Relaxed structures: K2ScBiTe4

In K2ScBiTe4, a fraction x of the K atoms was replaced by Cs. Every composition used one cell of 8 atoms with 2 of these sites, and the atoms and the lattice relaxed.

K2ScBiTe4 (P2/m), relaxed in AM05 (Quantum ESPRESSO):
{"group": "P2/m", "cell": {"a": 7.683, "b": 4.389, "c": 8.52, "beta": 107.1}, "sites": [["Bi", "1f", 0, 0.5, 0.5], ["K", "1a", 0, 0, 0], ["K", "1e", 0.5, 0.5, 0], ["Sc", "1g", 0.5, 0, 0.5], ["Te", "2m", 0.2528, 0, 0.7058], ["Te", "2n", 0.2816, 0.5, 0.3014]]}

K2ScBiTe4 (P2/m), relaxed in mBEEF (VASP):
{"group": "P2/m", "cell": {"a": 7.765, "b": 4.447, "c": 8.568, "beta": 107.37}, "sites": [["Bi", "1f", 0, 0.5, 0.5], ["K", "1a", 0, 0, 0], ["K", "1e", 0.5, 0.5, 0], ["Sc", "1g", 0.5, 0, 0.5], ["Te", "2m", 0.2497, 0, 0.7046], ["Te", "2n", 0.2786, 0.5, 0.301]]}

K2ScBiTe4 (P2/m), relaxed in SCAN (GPAW):
{"group": "P2/m", "cell": {"a": 7.719, "b": 4.413, "c": 8.508, "beta": 107.21}, "sites": [["Bi", "1f", 0, 0.5, 0.5], ["K", "1a", 0, 0, 0], ["K", "1e", 0.5, 0.5, 0], ["Sc", "1g", 0.5, 0, 0.5], ["Te", "2m", 0.2515, 0, 0.7075], ["Te", "2n", 0.2795, 0.5, 0.2991]]}

K2ScBiTe4 (P2/m), relaxed in LDA (SIESTA):
{"group": "P2/m", "cell": {"a": 7.591, "b": 4.33, "c": 8.327, "beta": 107.22}, "sites": [["Bi", "1f", 0, 0.5, 0.5], ["K", "1a", 0, 0, 0], ["K", "1e", 0.5, 0.5, 0], ["Sc", "1g", 0.5, 0, 0.5], ["Te", "2m", 0.2562, 0, 0.713], ["Te", "2n", 0.2807, 0.5, 0.2954]]}

CsKScBiTe4 (P2/m), relaxed in PBEsol (our DFT code):
{"group": "P2/m", "cell": {"a": 7.721, "b": 4.384, "c": 8.769, "beta": 106.5}, "sites": [["Bi", "1f", 0, 0.5, 0.5], ["Cs", "1a", 0, 0, 0], ["K", "1e", 0.5, 0.5, 0], ["Sc", "1g", 0.5, 0, 0.5], ["Te", "2m", 0.2545, 0, 0.7003], ["Te", "2n", 0.2884, 0.5, 0.3099]]}

CsKScBiTe4 (P2/m), relaxed in AM05 (Quantum ESPRESSO):
{"group": "P2/m", "cell": {"a": 7.757, "b": 4.408, "c": 8.821, "beta": 106.51}, "sites": [["Bi", "1f", 0, 0.5, 0.5], ["Cs", "1a", 0, 0, 0], ["K", "1e", 0.5, 0.5, 0], ["Sc", "1g", 0.5, 0, 0.5], ["Te", "2m", 0.2537, 0, 0.6981], ["Te", "2n", 0.2888, 0.5, 0.3117]]}

CsKScBiTe4 (P2/m), relaxed in mBEEF (VASP):
{"group": "P2/m", "cell": {"a": 7.863, "b": 4.471, "c": 8.924, "beta": 106.5}, "sites": [["Bi", "1f", 0, 0.5, 0.5], ["Cs", "1a", 0, 0, 0], ["K", "1e", 0.5, 0.5, 0], ["Sc", "1g", 0.5, 0, 0.5], ["Te", "2m", 0.2506, 0, 0.6959], ["Te", "2n", 0.288, 0.5, 0.3134]]}

CsKScBiTe4 (P2/m), relaxed in SCAN (GPAW):
{"group": "P2/m", "cell": {"a": 7.801, "b": 4.431, "c": 8.857, "beta": 106.47}, "sites": [["Bi", "1f", 0, 0.5, 0.5], ["Cs", "1a", 0, 0, 0], ["K", "1e", 0.5, 0.5, 0], ["Sc", "1g", 0.5, 0, 0.5], ["Te", "2m", 0.2528, 0, 0.6988], ["Te", "2n", 0.2882, 0.5, 0.311]]}

CsKScBiTe4 (P2/m), relaxed in HSE06 (VASP):
{"group": "P2/m", "cell": {"a": 7.794, "b": 4.436, "c": 8.889, "beta": 106.49}, "sites": [["Bi", "1f", 0, 0.5, 0.5], ["Cs", "1a", 0, 0, 0], ["K", "1e", 0.5, 0.5, 0], ["Sc", "1g", 0.5, 0, 0.5], ["Te", "2m", 0.2517, 0, 0.6976], ["Te", "2n", 0.2878, 0.5, 0.312]]}

CsKScBiTe4 (P2/m), relaxed in LDA (SIESTA):
{"group": "P2/m", "cell": {"a": 7.671, "b": 4.343, "c": 8.641, "beta": 106.53}, "sites": [["Bi", "1f", 0, 0.5, 0.5], ["Cs", "1a", 0, 0, 0], ["K", "1e", 0.5, 0.5, 0], ["Sc", "1g", 0.5, 0, 0.5], ["Te", "2m", 0.2578, 0, 0.7045], ["Te", "2n", 0.2893, 0.5, 0.3067]]}

Cs2ScBiTe4 (P2/m), relaxed in PBEsol (our DFT code):
{"group": "P2/m", "cell": {"a": 7.743, "b": 4.418, "c": 9.057, "beta": 106.09}, "sites": [["Bi", "1f", 0, 0.5, 0.5], ["Cs", "1a", 0, 0, 0], ["Cs", "1e", 0.5, 0.5, 0], ["Sc", "1g", 0.5, 0, 0.5], ["Te", "2m", 0.2478, 0, 0.6902], ["Te", "2n", 0.2869, 0.5, 0.3162]]}

Cs2ScBiTe4 (P2/m), relaxed in AM05 (Quantum ESPRESSO):
{"group": "P2/m", "cell": {"a": 7.786, "b": 4.445, "c": 9.106, "beta": 106.11}, "sites": [["Bi", "1f", 0, 0.5, 0.5], ["Cs", "1a", 0, 0, 0], ["Cs", "1e", 0.5, 0.5, 0], ["Sc", "1g", 0.5, 0, 0.5], ["Te", "2m", 0.2471, 0, 0.6881], ["Te", "2n", 0.2875, 0.5, 0.3181]]}

Cs2ScBiTe4 (P2/m), relaxed in SCAN (GPAW):
{"group": "P2/m", "cell": {"a": 7.819, "b": 4.468, "c": 9.195, "beta": 106.02}, "sites": [["Bi", "1f", 0, 0.5, 0.5], ["Cs", "1a", 0, 0, 0], ["Cs", "1e", 0.5, 0.5, 0], ["Sc", "1g", 0.5, 0, 0.5], ["Te", "2m", 0.2451, 0, 0.6876], ["Te", "2n", 0.2862, 0.5, 0.318]]}

Cs2ScBiTe4 (P2/m), relaxed in HSE06 (VASP):
{"group": "P2/m", "cell": {"a": 7.822, "b": 4.474, "c": 9.191, "beta": 106.1}, "sites": [["Bi", "1f", 0, 0.5, 0.5], ["Cs", "1a", 0, 0, 0], ["Cs", "1e", 0.5, 0.5, 0], ["Sc", "1g", 0.5, 0, 0.5], ["Te", "2m", 0.2451, 0, 0.6872], ["Te", "2n", 0.2864, 0.5, 0.3185]]}
